Relaxed structures: Sr2ZrTiO6

Films of Sr2ZrTiO6 with (100) faces were cut to different thicknesses. Each has the bulk's composition, and bare surfaces. The in-plane lattice was held at the bulk's, and all atoms relaxed.

The (100) surface of Sr2ZrTiO6 (I4/m), 5.7 Å film, relaxed in PBE (Quantum ESPRESSO):
20
Lattice="5.6822 0 0 0 8.1566 0 0 0 18.2803" pbc="T T F"
O 1.253 0 6.731
O 4.237 4.078 6.825
Sr 5.616 2.048 7.408
Sr 5.616 6.109 7.408
Zr 2.606 0 8.11
Ti 3.024 4.078 8.122
O 2.853 2.084 8.165
O 2.853 6.073 8.165
O 1.052 4.078 8.316
O 4.694 0 8.459
O 3.829 4.078 9.821
O 1.789 0 9.964
O 5.67 1.994 10.115
O 5.67 6.162 10.115
Ti 5.499 0 10.158
Zr 0.235 4.078 10.17
Sr 2.907 2.03 10.872
Sr 2.907 6.126 10.872
O 4.286 0 11.455
O 1.588 4.078 11.549

The (100) surface of Sr2ZrTiO6 (I4/m), 8.5 Å film, relaxed in PBE (Quantum ESPRESSO):
30
Lattice="5.6822 0 0 0 8.1566 0 0 0 21.1218" pbc="T T F"
O 0.984 0 6.696
O 4.404 4.078 6.772
Zr 2.601 0 7.748
Sr 5.626 2.056 7.681
Sr 5.626 6.101 7.681
O 2.804 2.092 7.771
O 2.804 6.065 7.771
Ti 3.017 4.078 7.87
O 1.074 4.078 8.735
O 4.564 0 8.904
O 1.663 0 9.494
O 3.884 4.078 9.499
Ti 0 0 10.561
O 0 1.986 10.561
Sr 2.841 1.977 10.561
Zr 0 4.078 10.561
O 0 6.17 10.561
Sr 2.841 6.179 10.561
O 4.019 0 11.628
O 1.798 4.078 11.623
O 1.119 0 12.218
O 4.608 4.078 12.387
Ti 2.665 4.078 13.251
Zr 3.082 0 13.374
Sr 0.056 2.056 13.441
O 2.878 2.092 13.351
Sr 0.056 6.101 13.441
O 2.878 6.065 13.351
O 1.278 4.078 14.35
O 4.698 0 14.425

The (100) surface of Sr2ZrTiO6 (I4/m), 11.4 Å film, relaxed in PBE (Quantum ESPRESSO):
40
Lattice="5.6822 0 0 0 8.1566 0 0 0 23.9634" pbc="T T F"
O 0.934 0 6.716
O 4.39 4.078 6.74
Sr 5.587 2.068 7.648
Sr 5.587 6.089 7.648
Zr 2.543 0 7.781
O 2.804 2.084 7.77
O 2.804 6.072 7.77
Ti 3.019 4.078 7.866
O 1.073 4.078 8.696
O 4.546 0 8.9
O 1.648 0 9.531
O 3.892 4.078 9.474
Ti 5.55 0 10.505
O 5.658 1.984 10.547
Zr 0.086 4.078 10.519
O 5.658 6.172 10.547
Sr 2.83 2.015 10.618
Sr 2.83 6.141 10.618
O 4.039 0 11.689
O 1.715 4.078 11.728
O 1.126 0 12.235
O 4.485 4.078 12.274
Sr 0.011 2.063 13.345
Sr 0.011 6.094 13.345
Zr 2.755 0 13.444
O 2.866 2.094 13.416
O 2.866 6.063 13.416
Ti 2.974 4.078 13.458
O 1.194 4.078 14.432
O 4.631 0 14.49
O 3.978 4.078 15.063
O 1.768 0 15.267
Ti 5.504 0 16.098
O 0.037 1.994 16.193
Zr 0.298 4.078 16.182
O 0.037 6.163 16.193
Sr 2.936 2.011 16.315
Sr 2.936 6.146 16.315
O 4.133 0 17.223
O 1.907 4.078 17.247
